TiCoMo (Imma)

TiCoMo was built from TiCr2 (Fd-3m) by replacing 50% of the Cr by Mo in an ordered pattern, then replacing Cr by Co.

How was it computed?
We optimised the atoms and lattice with plane-wave r2SCAN in our DFT code, keeping the symmetry. For comparison we relaxed it with the hybrid HSE06 (our DFT code), PBEsol (our DFT code) and the machine-learned potential PET-OMat-S.

Computing times, on virtual CPUs of a shared AMD EPYC server
Method | k-points | One run
r2SCAN (our DFT code) | 10×10×10 | 68 s on 1 CPU
r2SCAN (VASP) | 10×10×10 | not given
PBEsol (our DFT code) | 10×10×10 | 46 s on 1 CPU
MS-B86bl (VASP) | 10×10×10 | not given
r2SCAN (our DFT code, second run) | 10×10×10 | 56 s on 1 CPU
HSE06 (our DFT code) | 8×8×8 | 76 s on 6 CPUs
PET-OMat-S | n/a | under 1 s on 1 CPU
One run is the wall time to compute the 6-atom cell from scratch, at fixed geometry with those k-points, plus any analysis of its bands, orbitals and charges, which differs between methods.

The properties listed below are for a state with no moment on Co. HSE06 tends to make a metal's bands too wide and its moments too large, so a GGA is often nearer to measurement. The density of states is a broadened average over interpolated bands, and can be 20% or more from the value at the Fermi level itself.

What does the calculation predict?
Property | r2SCAN | HSE06 | PBEsol | PET-OMat-S
Formation energy (eV/atom) | −0.016 | 0.174 | −0.118 | −0.104
Volume per atom (Å³) | 14.34 | 14.18 | 14.09 | 14.56
Bulk modulus (GPa) | n/a | n/a | 212 | 187
Density of states at E_F (states/eV per atom) | 1.22 | 0.69 | 1.34 | n/a
Shear modulus (GPa) | n/a | n/a | 72 | 61
Debye temperature from elasticity (K) | n/a | n/a | 416 | 386
Highest phonon at Γ (cm⁻¹) | 343 | 356 | 352 | 335

It has no band gap in r2SCAN, and the states at the Fermi level are mainly Ti d, Co d and Mo d. It has none in HSE06 either.

What is known of its stability?
At 0 K, r2SCAN finds no imaginary vibration at the zone centre.

Where are the atoms?
Orthorhombic, Imma (No. 74), with a = 4.921 Å, b = 4.987 Å, c = 7.012 Å
Ti 4e (0, 1/4, 0.377)
Co 4a (0, 0, 0)
Mo 4d (1/4, 1/4, 3/4)